LaYH2O4 (Pm)

This crystal was derived from LaHO2 (P21/m) by making a 1 + 1 superlattice of La and Y (010) planes (on the ordered crystal's own axes).

Method
VASP relaxed the cell in r2SCAN, with PBE PAW potentials (H, O, Y_sv, La), a 520 eV cutoff, Gaussian smearing of 0.02 eV. That geometry also served for the hybrid HSE03 (VASP). A copy was also relaxed with PBEsol (Quantum ESPRESSO) and the machine-learned potential MACE-MPA-0.

Computing times, on virtual CPUs of a shared server
Method | k-points | One run
r2SCAN (VASP) | 7×7×5 | not given
r2SCAN (GPAW) | 7×7×5 | 23 min on 8 CPUs
PBEsol (Quantum ESPRESSO) | 7×7×5 | not given
mBJ (VASP) | 7×7×5 | not given
HSE03 (VASP) | 4×4×3 | not given
MACE-MPA-0 | n/a | under 1 s on 1 CPU
One run is the wall time to compute the 8-atom cell from scratch, at fixed geometry with those k-points, plus any analysis of its bands, orbitals and charges, which differs between methods.

Structure
The crystal is monoclinic (Pm). Its primitive cell in POSCAR format:
LaYH2O4
1.0
0 0 -3.7751
1.3182 -4.1689 0
-6.209 0.0741 0
H O Y La
2 4 1 1
Direct
0.75 0.9933 0.1046
0.25 0.0363 0.9564
0.75 0.748 0.5186
0.25 0.2215 0.4293
0.75 0.7614 0.0658
0.25 0.2524 0.9465
0.25 0.6614 0.2974
0.75 0.3257 0.6813

La has 7 O at 2.37 to 2.59 Å; Y has 7 O at 2.29 to 2.49 Å.

Stability
At 0 K, MACE-MPA-0 finds it unstable against strain.

Properties
Property | Method and value
Band gap (eV) | r2SCAN gives 4.43, HSE03 gives 5.21, PBEsol gives 3.85
Formation energy (eV/atom) | r2SCAN gives −2.852, PBEsol gives −2.686, MACE-MPA-0 gives −2.770
Volume per atom (Å³) | r2SCAN gives 12.17, PBEsol gives 11.92, MACE-MPA-0 gives 12.50
Harmonic-mean electron mass (m_e) | r2SCAN gives 0.587
Harmonic-mean hole mass (m_e) | r2SCAN gives 2.20

In r2SCAN the gap is indirect; the valence edge is mainly O p.